Relaxed structures: InGa5Se6

In InGa5Se6, every Se atom was replaced by S or Te. Each began in the structure of InGa5Se6, and the atoms and the lattice relaxed within its symmetry.

InGa5S6 (Cm), relaxed in PBE+D3(BJ) (VASP):
{"group": "Cm", "cell": {"a": 6.299, "b": 10.91, "c": 8.025, "beta": 105.16}, "sites": [["Ga", "2a", 0.1071, 0.5, 0.8228], ["Ga", "4b", 0.1146, 0.1666, 0.843], ["Ga", "4b", 0.2206, 0.1667, 0.1615], ["In", "2a", 0.2185, 0.5, 0.1567], ["S", "2a", 0.2263, 0, 0.6982], ["S", "2a", 0.4152, 0, 0.3077], ["S", "4b", 0.2362, 0.3306, 0.6989], ["S", "4b", 0.4459, 0.3231, 0.307]]}

InGa5Te6 (Cm), relaxed in r2SCAN+D3(BJ) (VASP):
{"group": "Cm", "cell": {"a": 7.122, "b": 12.335, "c": 8.868, "beta": 105.48}, "sites": [["Ga", "2a", 0.1136, 0.5, 0.8417], ["Ga", "4b", 0.12, 0.1666, 0.8588], ["Ga", "4b", 0.2148, 0.1667, 0.1443], ["In", "2a", 0.2137, 0.5, 0.1431], ["Te", "2a", 0.2302, 0, 0.7075], ["Te", "2a", 0.4144, 0, 0.2976], ["Te", "4b", 0.2394, 0.3308, 0.7081], ["Te", "4b", 0.4409, 0.3246, 0.2968]]}

InGa5Te6 (Cm), relaxed in PBE+D3(BJ) (VASP):
{"group": "Cm", "cell": {"a": 7.14, "b": 12.365, "c": 8.683, "beta": 105.87}, "sites": [["Ga", "2a", 0.2218, 0.5, 0.1632], ["Ga", "4b", 0.1168, 0.1666, 0.8511], ["Ga", "4b", 0.2145, 0.1665, 0.145], ["In", "2a", 0.1187, 0.5, 0.8533], ["Te", "2a", 0.1074, 0, 0.3032], ["Te", "2a", 0.4146, 0.5, 0.6918], ["Te", "4b", 0.0971, 0.3307, 0.3021], ["Te", "4b", 0.3893, 0.175, 0.6931]]}

InGa5S6 (Cm), held on the lattice of InGa5Se6, relaxed in r2SCAN+D3(BJ) (VASP):
{"group": "Cm", "cell": {"a": 6.582, "b": 11.396, "c": 8.389, "beta": 105.05}, "sites": [["Ga", "2a", 0.1117, 0.5, 0.834], ["Ga", "4b", 0.1171, 0.1667, 0.8482], ["Ga", "4b", 0.2168, 0.1668, 0.153], ["In", "2a", 0.2176, 0.5, 0.1552], ["S", "2a", 0.238, 0, 0.7227], ["S", "2a", 0.4029, 0, 0.282], ["S", "4b", 0.244, 0.3317, 0.723], ["S", "4b", 0.438, 0.3217, 0.2819]]}

InGa5S6 (Cm), held on the lattice of InGa5Se6, relaxed in PBE+D3(BJ) (VASP):
{"group": "Cm", "cell": {"a": 6.612, "b": 11.45, "c": 8.298, "beta": 105.39}, "sites": [["Ga", "2a", 0.1101, 0.5, 0.8308], ["Ga", "4b", 0.115, 0.1666, 0.8453], ["Ga", "4b", 0.2188, 0.1668, 0.156], ["In", "2a", 0.2193, 0.5, 0.158], ["S", "2a", 0.2347, 0, 0.7162], ["S", "2a", 0.4065, 0, 0.2887], ["S", "4b", 0.2407, 0.3316, 0.7163], ["S", "4b", 0.4411, 0.3219, 0.2886]]}
